Relaxed structures: MoB2

Hydrostatic pressure was applied to MoB2. The atoms and the lattice relaxed at each pressure.

MoB2 (P63/mmc), at 4 GPa, relaxed in PBEsol (GPAW):
{"group": "P6_3/mmc", "cell": {"a": 2.985, "c": 13.827}, "sites": [["B", "2b", 0, 0, 0.25], ["B", "2d", "1/3", "2/3", 0.75], ["B", "4f", "1/3", "2/3", 0.523], ["Mo", "4f", "1/3", "2/3", 0.1364]]}

MoB2 (P63/mmc), at 8 GPa, relaxed in PBEsol (GPAW):
{"group": "P6_3/mmc", "cell": {"a": 2.972, "c": 13.783}, "sites": [["B", "2b", 0, 0, 0.25], ["B", "2d", "1/3", "2/3", 0.75], ["B", "4f", "1/3", "2/3", 0.523], ["Mo", "4f", "1/3", "2/3", 0.1364]]}

MoB2 (P63/mmc), at 16 GPa, relaxed in PBEsol (GPAW):
{"group": "P6_3/mmc", "cell": {"a": 2.948, "c": 13.7}, "sites": [["B", "2b", 0, 0, 0.25], ["B", "2d", "1/3", "2/3", 0.75], ["B", "4f", "1/3", "2/3", 0.5231], ["Mo", "4f", "1/3", "2/3", 0.1363]]}
